Relaxed structures: FeCo7

Biaxial strain was applied to FeCo7 in the (001) plane. Positive strain is tensile. The atoms and the rest of the lattice relaxed, so that the only stress is the imposed one.

FeCo7 (Fm-3m), spin-polarized, relaxed in PBEsol (VASP):
{"group": "Fm-3m", "cell": {"a": 6.949}, "sites": [["Co", "4b", 0, 0, 0.5], ["Co", "24d", 0, 0.25, 0.25], ["Fe", "4a", 0, 0, 0]]}

FeCo7 (Fm-3m), spin-polarized, relaxed in WC (GPAW):
{"group": "Fm-3m", "cell": {"a": 6.988}, "sites": [["Co", "4b", 0, 0, 0.5], ["Co", "24d", 0, 0.25, 0.25], ["Fe", "4a", 0, 0, 0]]}

FeCo7 (Fm-3m), spin-polarized, relaxed in MS-B86bl (VASP):
{"group": "Fm-3m", "cell": {"a": 7.057}, "sites": [["Co", "4b", 0, 0, 0.5], ["Co", "24d", 0, 0.25, 0.25], ["Fe", "4a", 0, 0, 0]]}

FeCo7 (Fm-3m), spin-polarized, relaxed in LAK (VASP):
{"group": "Fm-3m", "cell": {"a": 7.204}, "sites": [["Co", "4b", 0, 0, 0.5], ["Co", "24d", 0, 0.25, 0.25], ["Fe", "4a", 0, 0, 0]]}

FeCo7 (Fm-3m), -2% biaxial strain in the (001) plane, spin-polarized, relaxed in PBEsol (VASP):
{"group": "I4/mmm", "cell": {"a": 4.816, "c": 7.111}, "sites": [["Co", "2b", 0, 0, 0.5], ["Co", "4c", 0, 0.5, 0], ["Co", "8f", 0.25, 0.25, 0.25], ["Fe", "2a", 0, 0, 0]]}

FeCo7 (Fm-3m), -1% biaxial strain in the (001) plane, spin-polarized, relaxed in PBEsol (VASP):
{"group": "I4/mmm", "cell": {"a": 4.865, "c": 7.03}, "sites": [["Co", "2b", 0, 0, 0.5], ["Co", "4c", 0, 0.5, 0], ["Co", "8f", 0.25, 0.25, 0.25], ["Fe", "2a", 0, 0, 0]]}

FeCo7 (Fm-3m), +1% biaxial strain in the (001) plane, spin-polarized, relaxed in PBEsol (VASP):
{"group": "I4/mmm", "cell": {"a": 4.963, "c": 6.863}, "sites": [["Co", "2b", 0, 0, 0.5], ["Co", "4c", 0, 0.5, 0], ["Co", "8f", 0.25, 0.25, 0.25], ["Fe", "2a", 0, 0, 0]]}

FeCo7 (Fm-3m), +2% biaxial strain in the (001) plane, spin-polarized, relaxed in PBEsol (VASP):
{"group": "I4/mmm", "cell": {"a": 5.012, "c": 6.773}, "sites": [["Co", "2b", 0, 0, 0.5], ["Co", "4c", 0, 0.5, 0], ["Co", "8f", 0.25, 0.25, 0.25], ["Fe", "2a", 0, 0, 0]]}

FeCo7 (Fm-3m), +2% biaxial strain in the (001) plane, spin-polarized, relaxed in WC (GPAW):
{"group": "I4/mmm", "cell": {"a": 5.04, "c": 6.809}, "sites": [["Co", "2b", 0, 0, 0.5], ["Co", "4c", 0, 0.5, 0], ["Co", "8f", 0.25, 0.25, 0.25], ["Fe", "2a", 0, 0, 0]]}

FeCo7 (Fm-3m), +2% biaxial strain in the (001) plane, spin-polarized, relaxed in MS-B86bl (VASP):
{"group": "I4/mmm", "cell": {"a": 5.089, "c": 6.879}, "sites": [["Co", "2b", 0, 0, 0.5], ["Co", "4c", 0, 0.5, 0], ["Co", "8f", 0.25, 0.25, 0.25], ["Fe", "2a", 0, 0, 0]]}

FeCo7 (Fm-3m), +2% biaxial strain in the (001) plane, spin-polarized, relaxed in LAK (VASP):
{"group": "I4/mmm", "cell": {"a": 5.196, "c": 6.982}, "sites": [["Co", "2b", 0, 0, 0.5], ["Co", "4c", 0, 0.5, 0], ["Co", "8f", 0.25, 0.25, 0.25], ["Fe", "2a", 0, 0, 0]]}

FeCo7 (Fm-3m), +2% biaxial strain in the (001) plane, other dimensions held, spin-polarized, relaxed in PBEsol (VASP):
{"group": "I4/mmm", "cell": {"a": 5.012, "c": 6.949}, "sites": [["Co", "2b", 0, 0, 0.5], ["Co", "4c", 0, 0.5, 0], ["Co", "8f", 0.25, 0.25, 0.25], ["Fe", "2a", 0, 0, 0]]}
